Tetragonal BaLuO2Cl from first principles

BaLuO2Cl was built from BaLaO2Cl (P4mm) by replacing La by Lu.

We optimised the atoms and lattice with plane-wave r2SCAN in VASP, keeping the symmetry. We then ran the hybrid HSE06 (VASP) on the result. For comparison we relaxed it with PBEsol (VASP).

Computing times, on virtual CPUs of a shared Intel Xeon server
Method | k-points | One run
r2SCAN (VASP) | 6×6×4 | 2.1 min on 1 CPU
PBEsol (VASP) | 6×6×4 | 55 s on 1 CPU
r2SCAN+rVV10 (VASP) | 6×6×4 | 3 min on 1 CPU
TASK (VASP) | 6×6×4 | 11 min on 1 CPU
HSE06 (VASP) | 3×3×2 | 3.8 min on 1 CPU
DD-r2SCANH (VASP) | 3×3×2 | 4.4 min on 1 CPU
HSE06+BSE (VASP) | 6×6×4 | 13 min on 16 CPUs
One run is the wall time to compute the 5-atom cell from scratch, at fixed geometry with those k-points, plus any analysis of its bands, orbitals and charges, which differs between methods. One run of DD-r2SCANH (VASP) leaves out the run for its permittivity. The time of a method with +BSE in its name includes its semilocal bands and screening, but not the run whose gap it borrows.

For the thermal conductivity, force constants were fitted to randomly displaced supercells, with k-meshes of their own, for the phonons' Boltzmann equation with three-phonon, four-phonon and isotope scattering. The crystal is perfect, ordered and at its 0 K volume, and conduction and scattering by electrons are left out. With r2SCAN or PBEsol, half of about 90 measured crystals came within a fifth and nine in ten within a factor of 2, not counting the softest and most anharmonic, for which no value is given. Where no program gave Born charges under r2SCAN, PBEsol's were used, which in eleven tests changed a value by up to 4%. A learned potential lacks long-range dipole forces, and is typically 10 to 25% from DFT.

The crystal is tetragonal (P4mm). Its primitive cell in extended XYZ format, in Å:
5
Lattice="4.1833 0 0 0 4.1833 0 0 0 6.3729" pbc="T T T"
O 2.092 0 1.461
O 0 2.092 1.461
Cl 2.092 2.092 4.732
Ba 0 0 6.345
Lu 2.092 2.092 2.1

Band gap (eV): r2SCAN gives 3.77, HSE06 gives 4.72, PBEsol gives 3.27
Formation energy (eV/atom): r2SCAN gives −3.256, PBEsol gives −3.027
Volume per atom (Å³): r2SCAN gives 22.31, PBEsol gives 21.70
Mean lattice thermal conductivity at 300 K (W/(m K)): r2SCAN gives 8.83, PBEsol gives 8.01

In r2SCAN the gap is indirect; the valence edge is mainly O p. The hybrid DD-r2SCANH in the program VASP disagrees on the band gap, giving 5.95 eV. Excitons were added by the Bethe-Salpeter equation (HSE06+BSE, in VASP), on PBEsol bands moved rigidly to the gap of HSE06. The equation's k-mesh and limited bands can put its refractive index 5% off, or 10% near the absorption edge. HSE06's gap is often 1 to 3 eV too narrow in a wide-gap crystal, and about 1 eV in a thin film, which puts the excitons too low by as much, and an index up to 15% too high. In HSE06+BSE, the mean refractive index at 589 nm is 1.99.

At 0 K, r2SCAN finds no imaginary vibration at the zone centre.